Relaxed structures: Al2B4N3P3

In Al2B4N3P3, every Al atom was replaced by Ga or In. Each began in the structure of Al2B4N3P3, and the atoms and the lattice relaxed within its symmetry.

Al2B4N3P3 (P3m1), unstable to distortion according to a learned potential, relaxed in rev-vdW-DF2 (VASP):
{"group": "P3m1", "cell": {"a": 2.944, "c": 19.336}, "sites": [["Al", "1a", 0, 0, 0.5634], ["Al", "1a", 0, 0, 0.8196], ["B", "1a", 0, 0, 0.1186], ["B", "1a", 0, 0, 0.2203], ["B", "1a", 0, 0, 0.3878], ["B", "1a", 0, 0, 0.9274], ["N", "1b", "1/3", "2/3", 0.2306], ["N", "1b", "1/3", "2/3", 0.5665], ["N", "1c", "2/3", "1/3", 0.3888], ["P", "1b", "1/3", "2/3", 0.962], ["P", "1c", "2/3", "1/3", 0.0829], ["P", "1c", "2/3", "1/3", 0.7319]]}

Ga2B4N3P3 (P3m1), held on the lattice of Al2B4N3P3, relaxed in rev-vdW-DF2 (VASP) (doubtful: a control may not isolate what it is meant to, or may not be quite as described):
{"group": "P3m1", "cell": {"a": 2.944, "c": 19.321}, "sites": [["B", "1a", 0, 0, 0.1194], ["B", "1a", 0, 0, 0.2201], ["B", "1a", 0, 0, 0.3876], ["B", "1a", 0, 0, 0.9288], ["Ga", "1a", 0, 0, 0.569], ["Ga", "1a", 0, 0, 0.8221], ["N", "1b", "1/3", "2/3", 0.2303], ["N", "1b", "1/3", "2/3", 0.5545], ["N", "1c", "2/3", "1/3", 0.3877], ["P", "1b", "1/3", "2/3", 0.9656], ["P", "1c", "2/3", "1/3", 0.0833], ["P", "1c", "2/3", "1/3", 0.7316]]}
